Sr2HfPbO6 (Amm2)

This crystal was built from Sr2HfTiO6 (Amm2; itself made from BaTiO3 by substitution) by replacing Ti by Pb.

Method
PBEsol: plane-wave DFT (VASP), gave the structure
MACE-MPA-0: machine-learned potential, relaxed for itself
r2SCAN: meta-GGA DFT (VASP), at the PBEsol geometry

Computing times, on virtual CPUs of a shared server
Method | k-points | One run
PBEsol (VASP) | 4×8×8 | 4.5 min on 1 CPU
r2SCAN (VASP) | 4×8×8 | 5.5 min on 2 CPUs
MACE-MPA-0 | n/a | under 1 s on 1 CPU
One run is the wall time to compute the 10-atom cell from scratch, at fixed geometry with those k-points, plus any analysis of its bands, orbitals and charges, which differs between methods.

A machine-learned potential finds that this structure, once disturbed, distorts and gains at least 77 meV per atom. Spin-orbit coupling is left out of the properties listed below, though the crystal holds Pb. In PBEsol, the valence edge lies off the points of symmetry and was only roughly located, which at times puts the hole mass 10% or more off.

Structure
The crystal is orthorhombic (Amm2). Its primitive cell in POSCAR format:
Sr2HfPbO6
1.0
0 -8.3166 0
-2.9542 0 2.9461
-2.9542 0 -2.9461
O Pb Sr Hf
6 1 2 1
Direct
0 0.9988 0.4857
0 0.4857 0.9988
0.7572 0.4839 0.4839
0.5 0.9912 0.4355
0.5 0.4355 0.9912
0.2428 0.4839 0.4839
0.5 0.4986 0.4986
0.7564 0.0368 0.0368
0.2436 0.0368 0.0368
0 0.5087 0.5087

Stability
At 0 K, MACE-MPA-0 finds it unstable against strain.

Properties
Property | Method and value
Band gap (eV) | PBEsol gives 0.86, r2SCAN gives 1.26
Formation energy (eV/atom) | PBEsol gives −2.587, MACE-MPA-0 gives −2.643
Volume per atom (Å³) | PBEsol gives 14.48, MACE-MPA-0 gives 15.05
Harmonic-mean electron mass (m_e) | PBEsol gives 0.248
Harmonic-mean hole mass (m_e) | PBEsol gives 0.97

In PBEsol the gap is indirect; the valence edge is mainly O p; the conduction edge is mainly Pb s and O p. Local-orbital PBE in the program CP2K disagrees on the harmonic-mean hole mass, giving 1.91 m_e.